Relaxed structures: CaBe2Ge2

In CaBe2Ge2, one Be atom in 12 (4-fold site) was replaced by Al or Ni. All runs used one cell of 30 atoms, in which the atoms and the lattice relaxed.

Al substituting for Be (4-fold site) in CaBe2Ge2 (Cmme), 1 in 12, relaxed in PBE (GPAW):
{"group": "C222", "cell": {"a": 5.777, "b": 17.254, "c": 9.942}, "sites": [["Al", "2d", 0, 0, 0.5], ["Be", "2c", 0, 0.5, 0.5], ["Be", "4h", 0, 0.1686, 0.5], ["Be", "4h", 0, 0.331, 0.5], ["Be", "4k", 0.25, 0.25, 0.1338], ["Be", "8l", 0.2496, 0.4164, 0.8694], ["Ca", "4k", 0.25, 0.25, 0.749], ["Ca", "8l", 0.2496, 0.0846, 0.2473], ["Ge", "2a", 0, 0, 0], ["Ge", "2b", 0, 0.5, 0], ["Ge", "4g", 0, 0.1674, 0], ["Ge", "4g", 0, 0.3327, 0], ["Ge", "4k", 0.25, 0.25, 0.3664], ["Ge", "8l", 0.2396, 0.4134, 0.6379]]}

Ni substituting for Be (4-fold site) in CaBe2Ge2 (Cmme), 1 in 12, relaxed in PBE (GPAW):
{"group": "C222", "cell": {"a": 5.696, "b": 17.094, "c": 9.964}, "sites": [["Be", "2c", 0, 0.5, 0.5], ["Be", "4h", 0, 0.1628, 0.5], ["Be", "4h", 0, 0.334, 0.5], ["Be", "4k", 0.25, 0.25, 0.1369], ["Be", "8l", 0.2479, 0.416, 0.8648], ["Ca", "4k", 0.25, 0.25, 0.7434], ["Ca", "8l", 0.2484, 0.0832, 0.2551], ["Ge", "2a", 0, 0, 0], ["Ge", "2b", 0, 0.5, 0], ["Ge", "4g", 0, 0.167, 0], ["Ge", "4g", 0, 0.3326, 0], ["Ge", "4k", 0.25, 0.25, 0.3702], ["Ge", "8l", 0.2476, 0.4174, 0.6334], ["Ni", "2d", 0, 0, 0.5]]}
